Relaxed structures: LiScTe2

Films of LiScTe2 with (11-20) faces were cut to different thicknesses. Each has the bulk's composition, and bare surfaces. The in-plane lattice was held at the bulk's, and all atoms relaxed.

The (11-20) surface of LiScTe2 (R3m), 4.6 Å film, relaxed in PBEsol (Quantum ESPRESSO):
8
Lattice="7.5977 0.0049 0 -2.7679 7.4375 0 0 0 15.2977" pbc="T T F"
Te 1.13 4.99 6.325
Te 7.145 0.225 6.522
Li 3.535 5.162 7.548
Sc -0.943 6.368 7.634
Li 4.919 1.443 7.75
Sc 0.441 2.649 7.664
Te 5.761 3.944 8.776
Te 2.514 1.272 8.972

The (11-20) surface of LiScTe2 (R3m), 6.9 Å film, relaxed in PBEsol (Quantum ESPRESSO):
12
Lattice="7.5977 0.0049 0 -2.7679 7.4375 0 0 0 17.5954" pbc="T T F"
Te 6.262 0.926 6.275
Te 1.076 4.689 6.442
Sc 1 1.991 6.773
Li 3.632 5.736 6.917
Te 2.62 0.881 8.798
Li 5.42 1.703 8.798
Te 4.961 4.377 8.798
Sc -0.189 5.435 8.798
Li 3.632 5.736 10.678
Sc 1 1.991 10.822
Te 1.076 4.689 11.153
Te 6.262 0.926 11.32

The (11-20) surface of LiScTe2 (R3m), 9.2 Å film, relaxed in PBEsol (Quantum ESPRESSO):
16
Lattice="7.5977 0.0049 0 -2.7679 7.4375 0 0 0 19.8931" pbc="T T F"
Te 1.423 3.796 6.624
Li 3.692 5.302 6.755
Te 5.798 0.344 7.692
Sc 0.732 5.961 8.159
Te 5.654 4.802 8.545
Sc -0.012 2.473 8.687
Te 2.433 0.986 9.252
Li 4.782 2.389 9.876
Li 3.398 6.108 10.018
Te 1.049 4.705 10.641
Sc -1.396 6.192 11.206
Te 7.038 1.083 11.348
Sc 2.116 2.243 11.734
Te 4.414 4.063 12.201
Li 5.076 1.583 13.138
Te 2.807 0.077 13.269
